Trigonal Li2Cd2PSb from first principles

The starting structure is a calculated one, made by putting other elements into a structure from the Materials Project or the Crystallography Open Database and relaxing it with the learned potential PET-OMat.

The geometry is from r2SCAN (VASP, 520 eV cutoff) under symmetry constraints. Single-point runs followed with the hybrid HSE06 (VASP). Values from PBEsol (VASP) and the machine-learned potential SevenNet-l3i5 follow a separate relaxation.

Computing times, on virtual CPUs of a shared Intel Xeon server
Method | k-points | One run
r2SCAN (VASP) | 10×10×10 | not given
r2SCAN (GPAW) | 10×10×10 | 15 min on 8 CPUs
PBEsol (VASP) | 10×10×10 | not given
TPSS (VASP) | 10×10×10 | not given
PBEsol0 (VASP) | 4×4×4 | not given
HSE06 (VASP) | 10×10×10 | not given
SevenNet-l3i5 | n/a | under 1 s on 1 CPU
One run is the wall time to compute the 6-atom cell from scratch, at fixed geometry with those k-points, plus any analysis of its bands, orbitals and charges, which differs between methods. HSE06 (VASP) takes its exact exchange from every second k-point along each axis. Semilocal runs correct the energies, forces and stresses of PBEsol0 (VASP) for a coarse k-mesh, and a single run's time leaves them out.

Spin-orbit coupling is left out of the properties listed below, though the crystal holds Sb. The formation energy's elemental references include orthorhombic P.

Trigonal, R3m (No. 160, hexagonal axes), with a = 4.525 Å, c = 22.150 Å
Li 3a (0, 0, 0.0005), 3a (0, 0, 0.5122)
P 3a (0, 0, 0.8826)
Cd 3a (0, 0, 0.7636), 3a (0, 0, 0.2521)
Sb 3a (0, 0, 0.3821)

Property | Method and value
Band gap (eV) | r2SCAN gives 0.16, HSE06 gives 0.40, PBEsol gives 0.00
Formation energy (eV/atom) | r2SCAN gives −0.497, PBEsol gives −0.387, SevenNet-l3i5 gives −0.399
Volume per atom (Å³) | r2SCAN gives 21.82, PBEsol gives 21.28, SevenNet-l3i5 gives 22.12
Bulk modulus (GPa) | PBEsol gives 50, SevenNet-l3i5 gives 41
Shear modulus (GPa) | PBEsol gives 29, SevenNet-l3i5 gives 17
Debye temperature from elasticity (K) | PBEsol gives 283, SevenNet-l3i5 gives 221

The r2SCAN gap is so narrow that the bands may be crossed or inverted. The hybrid PBEsol0 in the program VASP disagrees on the band gap, giving 0.95 eV. TM in the program VASP has no result, as its relaxation didn't settle in 14 steps.

At 0 K, PBEsol finds no imaginary vibration at the zone centre.